Computed properties of Al2Cl2I3Br (P1)

Al2Cl2I3Br was built from InClBr2 (P1) by replacing In by Al, then replacing 75% of the Br by I in an ordered pattern.

How was it computed?
r2SCAN+D3(BJ): meta-GGA DFT (our DFT code), gave the structure
HSE06+D3(BJ): hybrid DFT (our DFT code), relaxed for itself

Computing times, on virtual CPUs of a shared Intel Xeon server
Method | k-points | One run
r2SCAN+D3(BJ) (our DFT code) | 5×5×5 | 4.9 min on 2 CPUs
r2SCAN+D4 (VASP) | 5×5×5 | not given
HSE06+D3(BJ) (our DFT code) | 3×3×3 | 5 min on 1 CPU
One run is the wall time to compute the 8-atom cell from scratch, at fixed geometry with those k-points, plus any analysis of its bands, orbitals and charges, which differs between methods. Semilocal runs correct the energies, forces and stresses of HSE06+D3(BJ) (our DFT code) for a coarse k-mesh, and a single run's time leaves them out.

Spin-orbit coupling is left out of the properties listed below, though the crystal holds I. The formation energy's elemental references include the Br2 molecule and the I2 molecule. HSE06+D3(BJ) (our DFT code): In tests on layered crystals, this functional made a layer's own lattice about 1% too small, and put the layers about 3% too close. The HSE06+D3(BJ) k-mesh is coarse, which can put its gap about 0.05 eV off.

Where are the atoms?
The crystal is triclinic (P1). Its primitive cell in POSCAR format:
Al2Cl2I3Br
1.0
6.4595 -0.0123 -0.2915
-3.2494 5.679 0.3139
-0.9366 -2.4654 6.6679
Cl Br I Al
2 1 3 2
Direct
0.7409 0.7835 0.1895
0.9567 0.6254 0.823
0.1088 0.4175 0.2106
0.2297 0.2391 0.7597
0.4179 0.0868 0.2569
0.5687 0.8913 0.7534
0.993 0.9888 0.0029
0.3298 0.6681 0.0028

What does the calculation predict?
Property | Method and value
Band gap (eV) | r2SCAN+D3(BJ) gives 3.21, HSE06+D3(BJ) gives 3.66
Formation energy (eV/atom) | r2SCAN+D3(BJ) gives −1.305, HSE06+D3(BJ) gives −1.322
Volume per atom (Å³) | r2SCAN+D3(BJ) gives 30.68, HSE06+D3(BJ) gives 29.06
Bulk modulus (GPa) | HSE06+D3(BJ) gives 20

In r2SCAN+D3(BJ) the gap is indirect; the valence edge is mainly I p; the conduction edge is mainly Al s and I p.

What is known of its stability?
At 0 K, r2SCAN+D3(BJ) finds no imaginary vibration at the zone centre. Its r2SCAN+D3(BJ) energy of mixing from AlClBr2 and AlClI2 in the P1 structure is +10 meV/atom.